Ru3SiGe4 (P3m1)

Ru3SiGe4 was modelled from Sn3SiGe4 (P3m1; itself made from Ge by substitution) by replacing Sn by Ru.

VASP relaxed the cell in r2SCAN, with PBE PAW potentials (Si, Ge_d, Ru_pv), a 500 eV cutoff, Gaussian smearing of 0.1 eV. A copy was also relaxed with the machine-learned potential PET-MAD-S 1.6.

Computing times, on virtual CPUs of a shared server
Method | k-points | One run
r2SCAN (VASP) | 10×10×3 | not given
r2SCAN (GPAW) | 10×10×3 | 2.2 min on 6 CPUs
MS2 (VASP) | 10×10×3 | not given
PET-MAD-S 1.6 | n/a | under 1 s on 1 CPU
One run is the wall time to compute the 8-atom cell from scratch, at fixed geometry with those k-points, plus any analysis of its bands, orbitals and charges, which differs between methods.

An atom moved by 1.2 Å as the cell relaxed, so its bonds may not be those that it was built with. The density of states is a broadened average over interpolated bands, and can be 20% or more from the value at the Fermi level itself.

The crystal is trigonal (P3m1). Its primitive cell in extended XYZ format, in Å:
8
Lattice="1.9494 -3.3764 0 -3.8988 0 0 0 0 -10.7403" pbc="T T T"
Si -1.949 -1.125 -5.971
Ge 0 0 -3.981
Ge 0 0 -1.082
Ge 0 -2.251 -2.289
Ge -1.949 -1.125 -8.56
Ru 0 0 -6.805
Ru 0 0 -9.406
Ru 0 -2.251 -4.867

At 0 K, PET-MAD-S 1.6 finds no imaginary vibration in a supercell of 32 atoms. In r2SCAN it is unstable against its elements.

Formation energy (eV/atom): r2SCAN gives 0.096, PET-MAD-S 1.6 gives 0.074
Volume per atom (Å³): r2SCAN gives 17.67, PET-MAD-S 1.6 gives 17.63
Bulk modulus (GPa): PET-MAD-S 1.6 gives 120
Density of states at E_F (states/eV per atom): r2SCAN gives 0.70

It has no band gap in r2SCAN, and the states at the Fermi level are mainly Ru d.